Relaxed structures: Cd4Se3Te

In Cd4Se3Te, one Se atom in 12 (site 1 of 3) was replaced by P, S or Sb. All runs used one cell of 32 atoms, in which the atoms and the lattice relaxed.

Cd4Se3Te (Pc), relaxed in r2SCAN:
{"group": "Pc", "cell": {"a": 8.451, "b": 7.641, "c": 8.446, "beta": 117.06}, "sites": [["Cd", "2a", 0.2446, 0.4345, 0.7606], ["Cd", "2a", 0.5171, 0.0922, 0.5035], ["Cd", "2a", 0.7475, 0.4131, 0.2469], ["Cd", "2a", 0.9909, 0.089, 0.9896], ["Se", "2a", 0.0547, 0.4208, 0.9404], ["Se", "2a", 0.5666, 0.4211, 0.4372], ["Se", "2a", 0.8148, 0.0854, 0.1858], ["Te", "2a", 0.312, 0.0902, 0.6877]]}

Cd4Se3Te (Pc), relaxed in PBEsol:
{"group": "Pc", "cell": {"a": 8.377, "b": 7.568, "c": 8.372, "beta": 117.07}, "sites": [["Cd", "2a", 0.2446, 0.434, 0.7607], ["Cd", "2a", 0.517, 0.0923, 0.5036], ["Cd", "2a", 0.7474, 0.413, 0.2469], ["Cd", "2a", 0.9911, 0.0892, 0.9895], ["Se", "2a", 0.0548, 0.4213, 0.9405], ["Se", "2a", 0.5664, 0.4214, 0.4371], ["Se", "2a", 0.815, 0.0852, 0.1856], ["Te", "2a", 0.3121, 0.0899, 0.6878]]}

P substituting for Se (site 1 of 3) in Cd4Se3Te (Pc), 1 in 12, relaxed in r2SCAN:
32
Lattice="4.5691 0.0034 7.4326 -3.858 7.6571 7.4747 -3.8661 -7.6593 7.4728" pbc="T T T"
Te -0.006 0.69 5.113
Cd -0.858 3.321 5.665
Se -3.185 -4.421 7.034
Se -3.153 3.205 7.014
Cd 0.489 -0.718 7.48
Te -1.964 -0.722 8.849
Se 2.305 0.661 8.824
Cd 1.503 3.163 9.287
Cd -2.805 4.32 9.411
Cd -2.718 -3.394 9.499
P -0.776 -4.448 10.719
Se -5.087 -3.2 10.748
Se -0.762 3.205 10.715
Se -5.096 4.436 10.746
Cd 2.595 -0.694 11.102
Cd -1.4 -6.811 11.189
Cd -1.445 0.697 11.21
Se 0.356 -0.682 12.573
Te -3.889 0.709 12.602
Cd -0.488 -3.223 12.905
Cd -0.447 4.494 13.03
Cd -4.749 3.349 13.156
Se -2.697 -3.206 14.454
Se -2.691 4.433 14.466
Cd 0.688 -6.956 14.813
Cd 0.643 0.691 14.834
Cd -3.377 -0.707 14.97
Se -1.574 0.694 16.304
Te -5.818 -0.703 16.361
Cd -2.517 3.178 16.851
Cd -1.275 -0.678 18.563
Se -3.521 -0.662 20.028

P substituting for Se (site 1 of 3) in Cd4Se3Te (Pc), 1 in 12, relaxed in PBEsol:
32
Lattice="4.5331 0.0043 7.3704 -3.8237 7.5829 7.4107 -3.8256 -7.5764 7.4031" pbc="T T T"
Te -0.002 0.683 5.07
Cd -0.848 3.288 5.618
Se -3.154 -4.362 6.971
Se -3.123 3.182 6.953
Cd 0.489 -0.708 7.419
Se 2.295 0.655 8.747
Te -1.943 -0.709 8.77
Cd 1.492 3.132 9.21
Cd -2.779 4.284 9.33
Cd -2.687 -3.355 9.412
P -0.766 -4.393 10.624
Se -5.034 -3.165 10.65
Se -0.754 3.18 10.622
Se -5.051 4.39 10.652
Cd 2.58 -0.685 11.007
Cd -1.385 -6.738 11.089
Cd -1.431 0.693 11.112
Se 0.36 -0.67 12.461
Te -3.849 0.706 12.493
Cd -0.474 -3.187 12.79
Cd -0.44 4.455 12.918
Cd -4.705 3.319 13.044
Se -2.662 -3.17 14.324
Se -2.664 4.39 14.343
Cd 0.699 -6.877 14.678
Cd 0.648 0.689 14.702
Cd -3.341 -0.695 14.841
Te -5.759 -0.683 16.218
Se -1.55 0.695 16.161
Cd -2.489 3.149 16.705
Cd -1.252 -0.665 18.401
Se -3.48 -0.642 19.848

S substituting for Se (site 1 of 3) in Cd4Se3Te (Pc), 1 in 12, relaxed in r2SCAN:
32
Lattice="4.6006 -0.0003 7.4991 -3.826 7.6216 7.5017 -3.8274 -7.6238 7.5032" pbc="T T T"
Te 0.02 0.699 5.145
Cd -0.863 3.31 5.714
Se -3.144 -4.412 7.063
Se -3.152 3.201 7.061
Cd 0.519 -0.695 7.518
Te -1.916 -0.702 8.909
Se 2.334 0.651 8.893
Cd 1.546 3.157 9.343
Cd -2.694 -3.348 9.492
Cd -2.779 4.312 9.465
S -0.728 -4.415 10.785
Se -5.02 -3.217 10.803
Se -0.718 3.22 10.775
Se -5.077 4.408 10.81
Cd 2.656 -0.672 11.177
Cd -1.367 -6.843 11.255
Cd -1.382 0.707 11.269
Se 0.412 -0.671 12.644
Te -3.821 0.688 12.656
Cd -0.385 -3.193 13.035
Cd -0.4 4.48 13.11
Cd -4.682 3.31 13.214
Se -2.624 -3.221 14.508
Se -2.651 4.405 14.556
Cd 0.746 -6.95 14.919
Cd 0.712 0.664 14.934
Cd -3.304 -0.717 15.019
Te -5.735 -0.683 16.422
Se -1.524 0.663 16.412
Cd -2.376 3.151 16.903
Cd -1.168 -0.692 18.675
Se -3.42 -0.64 20.133

S substituting for Se (site 1 of 3) in Cd4Se3Te (Pc), 1 in 12, relaxed in PBEsol:
32
Lattice="4.5593 -0.0004 7.4319 -3.7923 7.548 7.4348 -3.7944 -7.5511 7.437" pbc="T T T"
Te 0.02 0.69 5.098
Cd -0.858 3.274 5.665
Se -3.118 -4.365 7.004
Se -3.126 3.173 7
Cd 0.512 -0.689 7.452
Te -1.9 -0.693 8.829
Se 2.316 0.642 8.81
Cd 1.532 3.125 9.26
Cd -2.669 -3.312 9.41
Cd -2.755 4.273 9.382
S -0.724 -4.37 10.689
Se -4.975 -3.19 10.708
Se -0.713 3.192 10.678
Se -5.033 4.361 10.716
Cd 2.634 -0.667 11.076
Cd -1.358 -6.774 11.154
Cd -1.372 0.701 11.169
Se 0.41 -0.665 12.529
Te -3.787 0.679 12.543
Cd -0.385 -3.162 12.918
Cd -0.399 4.439 12.993
Cd -4.643 3.273 13.099
Se -2.602 -3.194 14.379
Se -2.63 4.359 14.426
Cd 0.742 -6.883 14.784
Cd 0.705 0.658 14.8
Cd -3.278 -0.712 14.886
Te -5.684 -0.677 16.278
Se -1.51 0.655 16.264
Cd -2.359 3.119 16.755
Cd -1.156 -0.687 18.508
Se -3.389 -0.633 19.951

Sb substituting for Se (site 1 of 3) in Cd4Se3Te (Pc), 1 in 12, spin-polarized, relaxed in r2SCAN:
32
Lattice="4.5924 0.013 7.4681 -3.9187 7.7184 7.5453 -3.9073 -7.6798 7.5119" pbc="T T T"
Te -0.072 0.696 5.186
Cd -0.867 3.363 5.708
Se -3.207 -4.437 7.052
Se -3.171 3.247 7.072
Cd 0.497 -0.728 7.538
Te -1.966 -0.696 8.91
Se 2.299 0.688 8.876
Cd 1.439 3.174 9.364
Cd -2.975 -3.29 9.481
Cd -2.824 4.361 9.476
Sb -0.786 -4.456 10.757
Se -5.246 -3.171 10.842
Se -0.81 3.22 10.8
Se -5.107 4.513 10.83
Cd 2.59 -0.685 11.15
Cd -1.539 -7.053 11.29
Cd -1.517 0.711 11.299
Se 0.352 -0.608 12.645
Te -3.964 0.748 12.69
Cd -0.447 4.522 13.104
Cd -0.53 -3.079 13.161
Cd -4.796 3.403 13.24
Se -2.716 4.506 14.514
Se -2.788 -3.163 14.592
Cd 0.636 -6.966 14.899
Cd 0.684 0.735 14.913
Cd -3.449 -0.636 15.079
Te -5.919 -0.684 16.423
Se -1.554 0.687 16.37
Cd -2.37 3.205 16.848
Cd -1.351 -0.606 18.689
Se -3.582 -0.641 20.183

Sb substituting for Se (site 1 of 3) in Cd4Se3Te (Pc), 1 in 12, spin-polarized, relaxed in PBEsol:
32
Lattice="4.5471 0.0114 7.3957 -3.8879 7.6444 7.4755 -3.8743 -7.6065 7.444" pbc="T T T"
Te -0.076 0.686 5.139
Cd -0.862 3.326 5.654
Se -3.181 -4.392 6.987
Se -3.145 3.22 7.006
Cd 0.485 -0.723 7.47
Te -1.953 -0.692 8.827
Se 2.277 0.679 8.79
Cd 1.42 3.139 9.274
Cd -2.954 -3.258 9.394
Cd -2.803 4.326 9.389
Sb -0.782 -4.412 10.654
Se -5.202 -3.143 10.742
Se -0.809 3.188 10.696
Se -5.069 4.465 10.728
Cd 2.561 -0.683 11.044
Cd -1.531 -6.981 11.196
Cd -1.514 0.702 11.194
Se 0.342 -0.607 12.523
Te -3.935 0.739 12.576
Cd -0.533 -3.053 13.039
Cd -0.452 4.478 12.979
Cd -4.763 3.365 13.118
Se -2.7 4.46 14.376
Se -2.769 -3.133 14.456
Cd 0.628 -6.899 14.761
Cd 0.676 0.727 14.769
Cd -3.428 -0.631 14.943
Se -1.543 0.682 16.215
Te -5.871 -0.672 16.278
Cd -2.357 3.173 16.684
Cd -1.346 -0.602 18.513
Se -3.556 -0.636 19.995
